Relaxed structures from a DFT study of interstitial Cu in YOF (R-3m)

They can include metastable forms and reference structures, such as a clean host or a free molecule. Learned potentials proposed many of the starting structures, and made any amorphous part.

A periodic cell (CuF22O22Y22, charge +1), relaxed in r2SCAN:
67
Lattice="7.5924 -6.5752 0 -7.5924 -2.1917 6.2998 -1.8981 -7.6711 -6.2998" pbc="T T T"
F 0.011 -8.594 -5.667
Y 3.793 -13.133 -4.569
Y -1.995 -9.795 -4.579
Y 1.985 -9.793 -4.577
O -0.008 -10.934 -4.37
O 3.808 -10.931 -4.015
O -1.917 -7.653 -4.01
O 1.915 -7.648 -3.994
O 0.006 -13.057 -2.339
O -1.855 -9.876 -2.333
O 1.84 -9.891 -2.33
O 5.677 -9.866 -2.3
O -5.693 -9.836 -2.299
O -3.814 -6.555 -2.311
O -0.02 -6.573 -2.317
Y 3.781 -10.952 -1.745
Y -3.788 -10.944 -1.743
Y -0.012 -10.937 -1.707
Y -1.911 -7.665 -1.746
Y 1.89 -7.676 -1.743
Y 5.693 -7.666 -1.747
Y -5.688 -7.643 -1.748
Y -0.092 -4.426 -1.737
F -7.592 -8.662 -0.75
F -5.577 -11.985 -0.651
F -1.911 -12.044 -0.688
F -3.775 -8.758 -0.718
F 3.762 -8.774 -0.722
F -0.016 -8.735 -0.691
F 1.887 -5.614 -0.653
F -1.952 -5.507 -0.725
F 1.902 -12.046 -0.643
F -0.104 -2.116 -0.649
Cu 1.896 -3.27 -0.012
F -0.003 -10.942 0.629
F -0.121 -4.44 0.637
F 3.894 -4.441 0.639
F -1.865 -14.22 0.709
F -3.752 -10.904 0.707
F -5.687 -7.678 0.677
F 1.894 -7.745 0.724
F -1.921 -7.649 0.709
F 5.626 -7.644 0.697
F -3.789 -4.372 0.679
Y -1.887 -12.036 1.73
Y -0.012 -8.769 1.733
Y 3.783 -8.774 1.731
Y -7.588 -8.737 1.734
Y -3.789 -8.748 1.732
Y 1.895 -5.568 1.723
Y -5.686 -5.472 1.696
Y -1.912 -5.471 1.731
O -1.885 -9.856 2.293
O 1.889 -9.922 2.318
O 0 -6.58 2.289
O 3.782 -6.582 2.295
O -7.541 -6.521 2.316
O -3.845 -6.541 2.321
O -1.915 -3.272 2.297
O -3.781 -8.763 3.999
O 0.006 -8.74 3.992
O -1.886 -5.469 3.986
O -5.692 -5.474 4.341
Y -3.705 -6.618 4.565
Y 0.009 -6.544 4.553
Y -5.695 -3.168 4.558
F -1.833 -7.671 5.588

A periodic cell (CuF22O22Y22, charge +3), relaxed in r2SCAN:
67
Lattice="7.5924 -6.5752 0 -7.5924 -2.1917 6.2998 -1.8981 -7.6711 -6.2998" pbc="T T T"
F -0.033 -8.753 -5.65
F 2.033 -11.975 -5.528
Y 1.792 -9.788 -4.738
Y 3.789 -13.212 -4.564
Y -1.879 -9.876 -4.533
O -1.891 -7.681 -3.982
O 0.072 -10.904 -3.933
O 3.84 -10.505 -3.928
Cu 3.804 -8.76 -3.143
O 2.272 -9.588 -2.357
O 3.777 -7.014 -2.351
O -3.795 -6.486 -2.355
O -0.01 -13.14 -2.29
O -1.899 -9.879 -2.27
O -0.038 -6.534 -2.264
O 5.772 -9.924 -2.199
O -5.69 -9.839 -2.25
Y -3.796 -10.943 -1.759
Y -1.904 -7.674 -1.752
Y -5.712 -7.646 -1.76
Y -0.051 -10.988 -1.71
Y 0.054 -4.364 -1.702
Y 5.827 -7.74 -1.55
Y 1.749 -7.556 -1.621
Y 3.911 -11.032 -1.529
F 0.068 -8.837 -0.752
F -3.788 -8.633 -0.756
F -1.835 -12.072 -0.672
F 1.868 -11.871 -0.732
F -7.66 -8.738 -0.676
F 2.067 -5.463 -0.698
F -1.882 -5.585 -0.58
F 0.059 -2.213 -0.635
F 3.949 -8.858 -0.485
F -3.925 -10.862 0.494
F -5.686 -7.558 0.593
F -2.045 -14.251 0.717
F 1.863 -7.648 0.686
F 0.09 -4.412 0.7
F -0.044 -10.881 0.77
F -1.84 -7.847 0.751
F 5.777 -7.621 0.752
F -3.775 -4.507 0.769
Y -3.886 -8.688 1.54
Y -1.724 -12.16 1.639
Y -7.619 -8.773 1.718
Y 0.081 -8.732 1.727
Y 3.826 -8.78 1.772
Y -5.661 -5.468 1.764
Y -1.851 -5.499 1.774
Y 1.93 -5.453 1.767
O -5.747 -9.795 2.208
O 1.929 -9.839 2.283
O -7.528 -6.609 2.28
O 0.039 -6.582 2.308
O 3.802 -6.58 2.277
O -1.875 -3.306 2.265
O -2.253 -10.128 2.374
O -3.771 -6.658 2.363
O -0.047 -8.819 3.95
O -5.671 -5.463 3.992
O -1.876 -5.472 4.037
Y -5.687 -3.269 4.546
Y -0.003 -6.596 4.55
Y -3.763 -6.513 4.574
F -2.002 -7.747 5.542
F -3.854 -4.429 5.558

A periodic cell (CuF22O22Y22, charge +3, atomic moments summing to 1.8 μB), relaxed in r2SCAN:
67
Lattice="7.5924 -6.5752 0 -7.5924 -2.1917 6.2998 -1.8981 -7.6711 -6.2998" pbc="T T T"
F 0.013 -8.732 -5.62
Y 1.806 -9.915 -4.752
Y -1.898 -9.866 -4.551
Y 3.789 -13.154 -4.542
O 0.032 -10.935 -3.985
O 3.801 -10.703 -3.992
O 2.09 -7.782 -4.009
O -1.88 -7.652 -3.996
Cu 3.798 -8.767 -3.152
O 0.001 -13.135 -2.309
O -5.702 -9.868 -2.259
O -1.888 -9.867 -2.295
O 5.504 -9.752 -2.295
O 2.119 -9.735 -2.305
O 3.795 -6.829 -2.312
O 0.039 -6.567 -2.313
O -3.799 -6.538 -2.319
Y -3.796 -10.954 -1.773
Y -0.001 -10.959 -1.753
Y -5.726 -7.678 -1.754
Y -1.888 -7.679 -1.762
Y 0.015 -4.376 -1.73
Y 1.807 -7.613 -1.558
Y 5.789 -7.618 -1.551
Y 3.8 -11.07 -1.549
F -1.83 -12.072 -0.732
F 1.858 -12.018 -0.685
F -7.633 -8.75 -0.69
F 0.021 -8.805 -0.716
F -3.792 -8.678 -0.74
F -1.858 -5.469 -0.701
F 1.956 -5.462 -0.702
F -0.01 -2.227 -0.684
F 3.812 -8.768 -0.509
F -3.809 -10.955 0.505
F -1.953 -14.264 0.699
F -0.018 -10.921 0.713
F -5.733 -7.681 0.698
F -1.855 -7.708 0.682
F 1.832 -7.654 0.729
F 5.757 -7.602 0.738
F -3.799 -4.47 0.735
F 0.043 -4.4 0.687
F 3.849 -4.391 0.716
Y -3.798 -8.656 1.545
Y -1.804 -12.113 1.554
Y -7.605 -8.774 1.727
Y 0.004 -8.766 1.75
Y 3.799 -8.772 1.769
Y -5.702 -5.471 1.759
Y -1.864 -5.472 1.75
Y 1.897 -5.483 1.754
O -2.117 -9.991 2.302
O 1.891 -9.858 2.292
O -7.628 -6.583 2.31
O -3.79 -6.613 2.315
O 0.001 -6.591 2.305
O 3.803 -6.581 2.292
O -1.888 -3.283 2.255
O -0.029 -8.79 3.982
O -5.71 -5.498 3.993
O -1.903 -5.474 4.004
Y -3.787 -6.572 4.538
Y 0.003 -6.571 4.543
Y -5.693 -3.284 4.548
F -1.948 -7.664 5.58
F -3.856 -4.452 5.559

A periodic cell (CuF22O22Y22, charge -1), relaxed in r2SCAN:
67
Lattice="7.5924 -6.5752 0 -7.5924 -2.1917 6.2998 -1.8981 -7.6711 -6.2998" pbc="T T T"
F -0.018 -8.784 -5.628
Y 3.791 -13.196 -4.577
Y -1.891 -9.87 -4.575
Y 1.905 -9.851 -4.554
O 3.8 -11.098 -4.064
O 1.774 -7.597 -4.068
O -0.022 -10.974 -4.02
O -1.905 -7.69 -4.01
Cu 3.843 -8.78 -3.095
O 0.006 -13.168 -2.297
O -5.689 -9.867 -2.284
O -1.913 -9.866 -2.295
O -3.801 -6.611 -2.289
O -0.031 -6.571 -2.283
O 1.783 -9.931 -2.23
O 5.791 -9.913 -2.234
Y -3.799 -10.954 -1.747
Y -0.035 -10.983 -1.731
Y 3.787 -11 -1.725
Y -5.69 -7.679 -1.728
Y -1.903 -7.674 -1.73
Y 1.884 -7.665 -1.742
Y 5.736 -7.642 -1.724
Y 0.024 -4.399 -1.732
F -1.889 -12.077 -0.689
F 1.909 -12.088 -0.686
F -5.705 -12.043 -0.675
F -7.574 -8.768 -0.682
F -3.796 -8.756 -0.686
F -0.027 -8.749 -0.671
F -1.921 -5.496 -0.675
F 1.877 -5.477 -0.674
F 0.022 -2.171 -0.679
F 3.783 -8.76 -0.558
F -3.78 -10.957 0.546
F -1.876 -14.245 0.657
F 0.025 -10.972 0.658
F 5.713 -7.682 0.67
F -5.683 -7.649 0.668
F -1.911 -7.642 0.679
F 1.887 -7.648 0.678
F -3.802 -4.399 0.677
F -0.014 -4.383 0.672
F 3.772 -4.393 0.669
Y -1.889 -12.057 1.723
Y -3.8 -8.769 1.741
Y 3.798 -8.775 1.733
Y -7.633 -8.744 1.726
Y 0.039 -8.741 1.718
Y -5.69 -5.484 1.728
Y -1.906 -5.484 1.726
Y 1.903 -5.475 1.727
O -1.776 -9.794 2.239
O 1.913 -9.863 2.287
O -7.575 -6.569 2.282
O -3.797 -6.55 2.289
O -0.001 -6.555 2.288
O 3.787 -6.591 2.287
O -1.902 -3.289 2.271
O 0.039 -8.743 4.015
O -5.693 -5.463 4.006
O -1.889 -5.468 4.005
O -3.783 -8.636 4.069
Y 0.005 -6.569 4.561
Y -3.796 -6.532 4.574
Y -5.688 -3.284 4.571
F -1.861 -7.661 5.628

A periodic cell (CuF22O22Y22, atomic moments summing to 0.9 μB), relaxed in r2SCAN:
67
Lattice="7.5924 -6.5752 0 -7.5924 -2.1917 6.2998 -1.8981 -7.6711 -6.2998" pbc="T T T"
F -0.013 -8.778 -5.624
Y 3.793 -13.168 -4.567
Y -1.9 -9.867 -4.567
Y 1.872 -9.873 -4.597
O -0.012 -10.967 -4.018
O 3.8 -11.018 -4.034
O -1.9 -7.678 -4.009
O 1.837 -7.636 -4.039
Cu 3.859 -8.788 -3.098
O 0.007 -13.156 -2.3
O -5.689 -9.869 -2.288
O -1.902 -9.869 -2.296
O 1.855 -9.89 -2.261
O 5.715 -9.869 -2.267
O -3.802 -6.603 -2.291
O -0.026 -6.564 -2.286
Y -3.797 -10.957 -1.743
Y -0.008 -10.968 -1.741
Y 3.786 -11.035 -1.684
Y -5.701 -7.686 -1.737
Y -1.903 -7.682 -1.737
Y 1.852 -7.644 -1.705
Y 5.764 -7.62 -1.681
Y -0.002 -4.379 -1.735
F -5.71 -12.06 -0.687
F -1.876 -12.069 -0.696
F 1.903 -12.078 -0.687
F -7.578 -8.767 -0.681
F -3.795 -8.754 -0.689
F -0.019 -8.756 -0.678
F -1.914 -5.49 -0.681
F 1.878 -5.474 -0.685
F 0.011 -2.177 -0.686
F 3.787 -8.764 -0.587
F -3.787 -10.963 0.576
F -1.88 -14.247 0.669
F 0.02 -10.967 0.664
F -5.685 -7.655 0.677
F -1.907 -7.654 0.683
F 1.877 -7.653 0.683
F 5.715 -7.664 0.681
F -3.802 -4.407 0.687
F -0.011 -4.379 0.671
F 3.782 -4.394 0.671
Y -1.851 -12.079 1.677
Y -7.609 -8.763 1.729
Y 0.015 -8.754 1.729
Y 3.796 -8.77 1.73
Y -3.8 -8.731 1.7
Y -5.69 -5.477 1.738
Y -1.895 -5.476 1.735
Y 1.898 -5.481 1.728
O 1.903 -9.86 2.287
O -1.842 -9.837 2.268
O -7.582 -6.574 2.287
O -3.795 -6.563 2.294
O -0.003 -6.565 2.289
O 3.791 -6.584 2.285
O -1.903 -3.286 2.277
O -3.787 -8.72 4.042
O 0.03 -8.746 4.012
O -5.698 -5.474 4.006
O -1.893 -5.474 4.008
Y -3.798 -6.56 4.566
Y 0.009 -6.562 4.558
Y -5.68 -3.286 4.563
F -1.872 -7.658 5.625

A periodic cell (CuF22O22Y22, charge +2, atomic moments summing to 0.9 μB), relaxed in r2SCAN:
67
Lattice="7.5924 -6.5752 0 -7.5924 -2.1917 6.2998 -1.8981 -7.6711 -6.2998" pbc="T T T"
F 0.009 -8.688 -5.689
Y 3.795 -13.125 -4.571
Y -2.027 -9.776 -4.539
Y 2.012 -9.771 -4.535
O -0.009 -10.934 -4.417
O 3.808 -10.933 -4.015
O -1.916 -7.642 -4.013
O 1.909 -7.638 -3.995
O 0.008 -13.056 -2.329
O -1.853 -9.884 -2.328
O 1.829 -9.885 -2.321
O 5.679 -9.862 -2.299
O -5.688 -9.838 -2.306
O -3.805 -6.552 -2.306
O -0.016 -6.584 -2.319
Y -0.119 -4.451 -1.779
Y 3.78 -10.951 -1.741
Y -3.793 -10.945 -1.737
Y -0.016 -10.937 -1.664
Y -1.911 -7.666 -1.737
Y 1.887 -7.671 -1.734
Y 5.691 -7.671 -1.744
Y -5.672 -7.645 -1.748
F -1.916 -12.041 -0.679
F 1.901 -12.041 -0.653
F -3.773 -8.764 -0.722
F 3.76 -8.77 -0.719
F -7.59 -8.683 -0.735
F -0.021 -8.734 -0.676
F -1.929 -5.497 -0.71
F -5.663 -12.027 -0.624
F 1.885 -5.529 -0.628
F -0.014 -2.165 -0.624
Cu 1.895 -3.273 -0.011
F -0.007 -10.946 0.64
F -0.038 -4.391 0.611
F 3.808 -4.389 0.611
F -1.866 -14.219 0.705
F -3.772 -10.915 0.694
F -5.679 -7.679 0.662
F 1.892 -7.727 0.717
F 5.648 -7.657 0.678
F -1.925 -7.647 0.707
F -3.783 -4.373 0.666
Y -1.886 -12.037 1.727
Y -0.026 -8.767 1.734
Y 3.786 -8.779 1.717
Y -7.586 -8.742 1.72
Y -3.789 -8.747 1.722
Y -5.682 -5.475 1.653
Y -1.905 -5.468 1.723
Y 1.898 -5.608 1.765
O -1.894 -9.86 2.29
O 1.886 -9.929 2.312
O -0.009 -6.576 2.293
O 3.8 -6.581 2.287
O -7.529 -6.528 2.307
O -3.845 -6.53 2.314
O -1.918 -3.279 2.295
O -3.783 -8.771 3.999
O -0.009 -8.736 3.998
O -1.882 -5.462 3.991
O -5.69 -5.477 4.393
Y -3.671 -6.637 4.524
Y -5.698 -3.131 4.519
Y 0.006 -6.537 4.567
F -1.856 -7.659 5.606

A periodic cell (CuF22O22Y22, atomic moments summing to 0.9 μB), relaxed in r2SCAN:
67
Lattice="7.5924 -6.5752 0 -7.5924 -2.1917 6.2998 -1.8981 -7.6711 -6.2998" pbc="T T T"
F 0.012 -8.808 -5.612
Y 3.713 -13.218 -4.639
Y -1.895 -9.908 -4.56
Y 1.876 -9.897 -4.556
O -0.005 -11.01 -3.997
O 3.712 -10.988 -4.037
O -1.903 -7.748 -4.018
O 1.906 -7.705 -3.999
Cu -1.929 -5.815 -3.095
O 0.004 -13.209 -2.289
O -1.893 -9.954 -2.273
O -5.682 -9.911 -2.287
O 1.882 -9.893 -2.278
O -3.778 -6.663 -2.262
O -0.017 -6.656 -2.251
O 5.691 -9.819 -2.239
Y -3.803 -11.034 -1.718
Y 0.016 -11.034 -1.723
Y 3.786 -10.968 -1.715
Y -5.686 -7.723 -1.739
Y 1.894 -7.71 -1.722
Y 5.695 -7.688 -1.728
Y 0.004 -4.402 -1.724
Y -1.894 -7.878 -1.594
F -5.687 -12.099 -0.672
F -1.895 -12.092 -0.68
F 1.91 -12.104 -0.691
F -3.788 -8.853 -0.668
F -0.002 -8.852 -0.652
F -7.554 -8.824 -0.684
F 3.773 -8.795 -0.669
F 1.883 -5.523 -0.695
F 0.019 -2.219 -0.666
F -1.909 -5.511 -0.57
F -1.879 -14.29 0.575
F -3.789 -11.004 0.701
F 0.008 -11.005 0.689
F -5.658 -7.727 0.664
F -1.896 -7.748 0.701
F 1.881 -7.713 0.687
F 5.678 -7.719 0.684
F -3.812 -4.398 0.694
F 0.018 -4.41 0.693
F 3.76 -4.444 0.668
Y -7.526 -8.814 1.673
Y 3.792 -8.819 1.743
Y -5.67 -5.508 1.733
Y -1.896 -5.516 1.742
Y 1.876 -5.523 1.732
Y -1.893 -12.136 1.757
Y -3.786 -8.827 1.76
Y 0.007 -8.824 1.76
O -1.889 -9.904 2.305
O 1.9 -9.897 2.306
O -7.503 -6.594 2.261
O -3.785 -6.621 2.29
O -0.011 -6.618 2.284
O 3.776 -6.624 2.289
O -1.896 -3.332 2.3
O -3.805 -8.805 4.016
O 0.012 -8.798 4.027
O -5.678 -5.507 4.016
O -1.901 -5.531 4.024
Y -3.808 -6.615 4.561
Y 0 -6.612 4.564
Y -5.685 -3.328 4.573
F -1.92 -7.713 5.62

A periodic cell (CuF22O22Y22, atomic moments summing to 0.8 μB), relaxed in r2SCAN:
67
Lattice="7.5924 -6.5752 0 -7.5924 -2.1917 6.2998 -1.8981 -7.6711 -6.2998" pbc="T T T"
F -0.093 -8.833 -5.639
Y 3.826 -13.14 -4.601
Y -1.88 -9.869 -4.594
Y 1.921 -9.874 -4.583
O 0.031 -10.964 -4.039
O 3.808 -10.956 -4.023
O -1.877 -7.668 -4.029
O 1.919 -7.67 -3.948
O 0.035 -13.139 -2.345
O -5.67 -9.868 -2.276
O -1.859 -9.871 -2.335
O 1.921 -9.857 -2.306
O 5.71 -9.869 -2.319
O 0.023 -6.575 -2.301
O -3.765 -6.55 -2.333
Y -3.693 -11.015 -1.79
Y 0.035 -10.954 -1.771
Y 3.817 -10.946 -1.762
Y -1.865 -7.661 -1.772
Y 5.706 -7.679 -1.762
Y -5.661 -7.585 -1.792
Y 0.013 -4.4 -1.759
Y 1.919 -7.675 -1.727
F -1.835 -12.08 -0.759
F 1.922 -12.027 -0.741
F 0.014 -8.774 -0.702
F 3.822 -8.777 -0.682
F -7.689 -8.704 -0.719
F -3.675 -8.7 -0.74
F -1.882 -5.483 -0.706
F 1.923 -5.476 -0.709
F -0.009 -2.214 -0.741
Cu -5.665 -9.877 -0.232
F -1.908 -14.224 0.682
F -3.651 -11.029 0.652
F 0.027 -10.971 0.663
F -1.858 -7.663 0.679
F 1.927 -7.674 0.672
F 5.724 -7.678 0.664
F -5.676 -7.55 0.664
F -3.783 -4.399 0.669
F 0.023 -4.384 0.66
F 3.827 -4.43 0.683
Y -1.868 -12.069 1.72
Y -7.575 -8.763 1.718
Y -3.763 -8.773 1.72
Y 0.013 -8.766 1.699
Y 3.821 -8.77 1.713
Y -5.673 -5.48 1.712
Y -1.878 -5.497 1.698
Y 1.927 -5.479 1.698
O -1.873 -9.865 2.268
O 1.923 -9.855 2.268
O -7.574 -6.586 2.276
O -3.77 -6.588 2.275
O 0.031 -6.579 2.259
O 3.831 -6.594 2.266
O -1.883 -3.303 2.262
O -3.769 -8.785 3.998
O 0.002 -8.782 3.965
O -5.69 -5.498 3.968
O -1.865 -5.5 3.964
Y -3.773 -6.6 4.533
Y 0.025 -6.581 4.52
Y -5.751 -3.338 4.512
F -1.865 -7.675 5.583
F -3.775 -4.531 5.576

A periodic cell (CuF22O22Y22, charge -1), relaxed in r2SCAN:
67
Lattice="7.5924 -6.5752 0 -7.5924 -2.1917 6.2998 -1.8981 -7.6711 -6.2998" pbc="T T T"
F 0.011 -8.798 -5.621
Y 3.736 -13.191 -4.6
Y -1.9 -9.932 -4.569
Y 1.853 -9.876 -4.557
O 3.646 -10.956 -4.072
O -0.01 -11.017 -3.998
O -1.906 -7.809 -4.023
O 1.919 -7.702 -4.003
Cu -1.924 -5.798 -3.108
O -0.006 -13.204 -2.294
O -1.892 -9.964 -2.272
O -5.682 -9.922 -2.285
O 1.875 -9.9 -2.273
O 5.695 -9.744 -2.207
O -3.852 -6.703 -2.235
O 0.055 -6.708 -2.226
Y 3.832 -10.995 -1.756
Y -0.041 -4.433 -1.764
Y -3.796 -11.028 -1.707
Y 0.018 -11.029 -1.713
Y -5.709 -7.734 -1.729
Y 1.918 -7.729 -1.718
Y 5.696 -7.657 -1.718
Y -1.891 -7.855 -1.636
F -5.689 -12.096 -0.669
F -1.891 -12.1 -0.675
F 1.898 -12.097 -0.683
F -3.775 -8.867 -0.669
F -7.564 -8.823 -0.68
F 3.77 -8.792 -0.653
F 1.887 -5.516 -0.691
F 0.031 -2.215 -0.655
F -0.014 -8.856 -0.644
F -1.904 -5.521 -0.543
F -1.884 -14.302 0.548
F -3.786 -10.996 0.69
F 0.009 -10.991 0.691
F -5.641 -7.738 0.651
F -1.899 -7.746 0.691
F 1.875 -7.71 0.688
F 5.671 -7.716 0.685
F 3.744 -4.453 0.66
F -3.795 -4.393 0.686
F 0.012 -4.425 0.686
Y -7.55 -8.793 1.712
Y -3.78 -8.833 1.749
Y 3.799 -8.811 1.738
Y -5.643 -5.491 1.724
Y -1.895 -5.519 1.746
Y 1.882 -5.525 1.722
Y -1.893 -12.188 1.798
Y -0.006 -8.832 1.75
O -7.435 -6.565 2.227
O -1.89 -9.892 2.304
O 1.903 -9.883 2.303
O -3.773 -6.621 2.29
O -0.014 -6.619 2.282
O 3.765 -6.629 2.284
O -1.9 -3.338 2.304
O -3.801 -8.791 4.017
O 0.017 -8.79 4.024
O -5.672 -5.499 4.016
O -1.902 -5.528 4.029
Y -3.82 -6.612 4.567
Y 0.001 -6.607 4.561
Y -5.693 -3.335 4.576
F -1.923 -7.695 5.635

A periodic cell (CuF44O44Y44, charge +1), relaxed in r2SCAN:
133
Lattice="-1.8981 -1.0959 12.5995 -11.3886 2.1917 -6.2998 3.7962 -10.9587 -6.2998" pbc="T T T"
O -7.6 -8.759 -10.306
O -5.68 -7.685 -8.599
O -7.594 -4.383 -8.278
Y -7.597 -8.787 -8.039
Y -3.781 -8.779 -8.036
Y -5.603 -5.532 -8.041
F -1.889 -9.866 -6.984
F -7.6 -6.692 -6.956
F -3.749 -6.6 -7.008
F -9.589 -3.227 -6.95
Cu -7.593 -4.38 -6.302
F -7.591 -8.819 -5.595
F -3.8 -8.769 -5.617
F 0.02 -8.751 -5.601
F -5.599 -5.541 -5.649
F -1.89 -5.479 -5.609
F -7.586 -2.067 -5.647
F -9.496 1.116 -5.61
Y -5.688 -9.879 -4.565
Y -1.902 -9.865 -4.57
Y 1.895 -9.864 -4.57
Y -7.594 -6.678 -4.56
Y -3.784 -6.586 -4.563
Y -0.003 -6.568 -4.567
Y -9.583 -3.232 -4.558
Y -5.602 -3.231 -4.559
Y -7.59 0.024 -4.56
O -7.594 -4.378 -4.328
O -5.697 -7.686 -4.001
O -1.894 -7.673 -4.013
O 1.936 -7.646 -3.976
O -3.776 -4.375 -4.003
O -9.507 -1.08 -4
O -5.675 -1.08 -3.997
O -1.91 -9.86 -2.303
O 1.877 -9.876 -2.302
O -5.698 -9.848 -2.296
O -3.807 -6.571 -2.296
O -0.022 -6.581 -2.297
O -7.598 -6.519 -2.321
O -9.45 -3.313 -2.32
O -5.735 -3.311 -2.323
O -1.905 -3.283 -2.287
O -11.39 -0.01 -2.289
O -7.587 -0.005 -2.293
O -3.793 0.002 -2.283
Y -9.498 -7.668 -1.732
Y -5.695 -7.664 -1.733
Y -1.92 -7.672 -1.736
Y 1.803 -7.725 -1.74
Y -7.59 -4.377 -1.711
Y -3.796 -4.388 -1.732
Y -0.015 -4.371 -1.736
Y -9.486 -1.092 -1.731
Y -5.693 -1.092 -1.729
Y -1.897 -1.092 -1.729
F -3.812 -8.753 -0.684
F -0.05 -8.792 -0.708
F -7.594 -8.734 -0.699
F -9.489 -5.475 -0.653
F -5.698 -5.474 -0.687
F -1.909 -5.477 -0.69
F -7.594 -2.194 -0.686
F -3.818 -2.205 -0.698
F 0.001 -2.188 -0.683
F -9.488 1.079 -0.689
F 0.002 -10.958 0.689
F -9.492 -7.666 0.688
F -5.72 -7.654 0.699
F -1.901 -7.667 0.687
F 1.794 -7.726 0.654
F -7.595 -4.384 0.655
F -3.807 -4.385 0.687
F -0.049 -4.356 0.708
F -9.491 -1.125 0.7
F -5.703 -1.103 0.685
F -1.909 -1.091 0.684
Y -7.6 -8.767 1.731
Y -3.795 -8.764 1.733
Y -0.017 -8.772 1.74
Y -9.495 -5.482 1.716
Y -5.692 -5.476 1.731
Y -1.92 -5.474 1.736
Y -11.391 -2.196 1.733
Y -7.587 -2.191 1.733
Y -3.803 -2.19 1.731
Y -0.017 -2.177 1.736
O -1.899 -9.86 2.296
O 1.894 -9.88 2.3
O -5.695 -9.85 2.289
O -3.803 -6.574 2.289
O -0.019 -6.564 2.303
O -7.634 -6.547 2.321
O -9.487 -3.338 2.32
O -5.703 -3.293 2.289
O -1.912 -3.28 2.298
O -11.388 -0.011 2.297
O -7.594 -0.006 2.285
O -3.802 -0.001 2.284
O -3.784 -8.772 4.002
O 0.007 -8.758 4.012
O -5.677 -5.488 3.998
O -1.893 -5.478 4.012
O -11.389 -2.173 4.002
O -7.59 -2.172 4.001
O -3.798 -2.193 4.004
Y -1.894 -9.863 4.569
Y -3.776 -6.578 4.565
Y -0.003 -6.575 4.57
Y -5.679 -3.28 4.561
Y -1.901 -3.288 4.567
Y -9.491 -3.179 4.559
Y -11.398 0.019 4.566
Y -7.59 0.02 4.563
Y -3.813 -0.015 4.562
F 0.007 -10.949 5.616
F -1.889 -7.668 5.614
F -3.796 -4.385 5.614
F 0.023 -4.397 5.601
F -7.49 -4.33 5.647
F -5.698 -1.093 5.611
F -1.903 -1.098 5.612
F -9.494 -1.038 5.594
F 0.002 -6.576 6.988
F -5.647 -3.259 7.008
F -1.885 -3.298 6.983
F -7.59 0.005 6.988
Y -3.777 -4.38 8.036
Y -5.679 -1.078 8.038
Y -1.903 -1.112 8.037
O -1.89 -5.481 8.597
O -3.787 -2.192 8.603
O -1.899 -1.087 10.316
